Crystal record: Ta2FeCo2 (Immm)

Ta2FeCo2 was derived from Zr2FeCo2 (Immm) by replacing Zr by Ta.

VASP relaxed the cell in PBEsol, with PBE PAW potentials (Fe, Co, Ta_pv), a 450 eV cutoff, Gaussian smearing of 0.1 eV. That geometry also served for r2SCAN (VASP) and OFR2 (VASP). A copy was also relaxed with the machine-learned potential SevenNet-l3i5.

Computing times, on virtual CPUs of a shared Intel Xeon server
Method | k-points | One run
PBEsol (VASP) | 13×13×13 | not given
r2SCAN (VASP) | 13×13×13 | not given
OFR2 (VASP) | 13×13×13 | not given
SCAN+rVV10 (VASP) | 13×13×13 | not given
SevenNet-l3i5 | n/a | under 1 s on 1 CPU
PBEsol+DMFT (w2dynamics) | 10×10×10 | 11 min on 8 CPUs
One run is the wall time to compute the 5-atom cell from scratch, at fixed geometry with those k-points, plus any analysis of its bands, orbitals and charges, which differs between methods. DMFT's k-points and times are for primitive cells, which can have fewer atoms, and one run covers its bands and all the iterations of its loop.

OFR2 is an orbital-free form of r2SCAN, made for metals, which takes the density's Laplacian in place of the kinetic energy density. The density of states is a broadened average over interpolated bands, and can be 20% or more from the value at the Fermi level itself. Bulk Ta2FeCo2 was computed with parallel spins. At its relaxed geometry under PBEsol, one antiparallel start ends about 60 meV per magnetic atom higher, and no other order was tried.

Property | Method and value
Formation energy (eV/atom) | PBEsol gives −0.143, SevenNet-l3i5 gives −0.167
Spin moment per atom (μB) | PBEsol gives 0.36, r2SCAN gives 0.59, OFR2 gives 0.42
Volume per atom (Å³) | PBEsol gives 13.32, SevenNet-l3i5 gives 13.76
Bulk modulus (GPa) | SevenNet-l3i5 gives 203
Density of states at E_F (states/eV per atom) | PBEsol gives 0.97, r2SCAN gives 0.97, OFR2 gives 0.89

It has no band gap in PBEsol, and the states at the Fermi level are mainly Co d, Fe d and Ta d. Dynamical mean-field theory (PBEsol+DMFT in w2dynamics; U = 7.3 eV and J = 0.88 eV on Co d; U = 6.6 eV and J = 0.82 eV on Fe d) describes the paramagnet at 600 K. Such results depend on U and J. The paramagnet is a metal whose quasiparticles are damped, so its mass enhancement is rough. It has a mass enhancement of 1.8 and unscreened d moments of up to 1.0 μB.

At 0 K, SevenNet-l3i5 finds no imaginary vibration in a supercell of 40 atoms.

The crystal is orthorhombic (Immm). Its primitive cell in JSON:
{"lattice_angstrom": [[-1.9018, 2.3744, 3.6882], [1.9018, -2.3744, 3.6882], [1.9018, 2.3744, -3.6882]], "species": ["Fe", "Co", "Co", "Ta", "Ta"], "fractional": [[0.0, 0.5, 0.5], [0.2639, 0.0, 0.2639], [0.7361, 0.0, 0.7361], [0.2971, 0.2971, 0.0], [0.7029, 0.7029, 0.0]]}